Relaxed structures: MoPI

Sheets with different numbers of (0001) layers were taken from layered MoPI, stacked as in the bulk. Indices refer to the conventional cell of the ordered crystal (P63mc). Each sheet stands free in vacuum, and its atoms and in-plane lattice relaxed.

A sheet of MoPI (P63mc), 1 layer, relaxed in PBE+D3(BJ) (VASP):
3
Lattice="3.4029 0 0 -1.7015 2.947 0 0 0 16.491" pbc="T T F"
I 0 1.965 6.491
Mo 1.701 0.982 8.558
P 0 1.965 9.947

A sheet of MoPI (P63mc), 2 layers, relaxed in PBE+D3(BJ) (VASP):
6
Lattice="3.3602 0 0 -1.6801 2.9101 0 0 0 22.6849" pbc="T T F"
I 0 1.94 6.469
Mo 1.68 0.97 8.514
P 0 1.94 9.974
I 1.68 0.97 12.709
Mo 0 1.94 14.731
P 1.68 0.97 16.177

A sheet of MoPI (P63mc), 3 layers, relaxed in PBE+D3(BJ) (VASP):
9
Lattice="3.3498 0 0 -1.6749 2.901 0 0 0 28.8788" pbc="T T F"
I 0 1.934 6.46
Mo 1.675 0.967 8.512
P 0 1.934 9.975
I 1.675 0.967 12.699
Mo 0 1.934 14.703
P 1.675 0.967 16.182
I 0 1.934 18.903
Mo 1.675 0.967 20.923
P 0 1.934 22.378

A sheet of MoPI (P63mc), 5 layers, relaxed in PBE+D3(BJ) (VASP):
15
Lattice="3.3435 0 0 -1.6717 2.8955 0 0 0 41.2666" pbc="T T F"
I 0 1.93 6.454
Mo 1.672 0.965 8.51
P 0 1.93 9.975
I 1.672 0.965 12.696
Mo 0 1.93 14.705
P 1.672 0.965 16.183
I 0 1.93 18.891
Mo 1.672 0.965 20.895
P 0 1.93 22.377
I 1.672 0.965 25.087
Mo 0 1.93 27.087
P 1.672 0.965 28.572
I 0 1.93 31.29
Mo 1.672 0.965 33.309
P 0 1.93 34.77
